Tetragonal SnZrSi2O8 from first principles

This crystal was built from HfGeSi2O8 (I-4m2; itself made from HfSiO4 by substitution) by replacing Hf by Sn, then replacing Ge by Zr.

The geometry is from PBEsol (VASP, 520 eV cutoff) under symmetry constraints. Single-point runs followed with the hybrid HSE06 (VASP) and mBJ (VASP). Values from the machine-learned potential SevenNet-l3i5 follow a separate relaxation.

Computing times, on virtual CPUs of a shared server
Method | k-points | One run
PBEsol (VASP) | 6×6×6 | 2.2 min on 1 CPU
mBJ (VASP) | 6×6×6 | 4.9 min on 1 CPU
HSE06 (VASP) | 3×3×3 | 7.7 min on 4 CPUs
SevenNet-l3i5 | n/a | 1.3 s on 1 CPU
One run is the wall time to compute the 12-atom cell from scratch, at fixed geometry with those k-points, plus any analysis of its bands, orbitals and charges, which differs between methods.

The crystal is tetragonal (I-4m2). Its primitive cell in extended XYZ format, in Å:
12
Lattice="-3.2867 3.2867 3.0121 3.2867 -3.2867 3.0121 3.2867 3.2867 -3.0121" pbc="T T T"
O 3.287 2.075 -1.104
O 4.503 0 0.414
O 2.07 0 0.414
O 0 1.212 1.908
O 2.075 3.287 1.104
O 3.287 1.217 2.598
O 3.287 -1.217 2.598
O 1.212 0 4.117
Si 3.287 0 1.506
Si 0 0 3.012
Zr 0 0 0
Sn 0 3.287 1.506

Zr has 8 O at 2.11 to 2.26 Å; Si has 4 O at 1.63 to 1.64 Å; Sn has 8 O at 2.11 to 2.27 Å.

Property | Method and value
Band gap (eV) | PBEsol gives 2.81, HSE06 gives 4.67, mBJ gives 4.49
Formation energy (eV/atom) | PBEsol gives −2.731, SevenNet-l3i5 gives −2.568
Volume per atom (Å³) | PBEsol gives 10.85, SevenNet-l3i5 gives 11.18
Mean static permittivity | PBEsol gives 12.1
Bulk modulus (GPa) | PBEsol gives 209, SevenNet-l3i5 gives 194
Harmonic-mean electron mass (m_e) | PBEsol gives 0.430, mBJ gives 0.533
Harmonic-mean hole mass (m_e) | PBEsol gives 2.26, mBJ gives 2.80

In PBEsol the gap is direct; the valence edge is mainly O p; the conduction edge is mainly Sn s and O s.

At 0 K, PBEsol finds no imaginary vibration at the zone centre.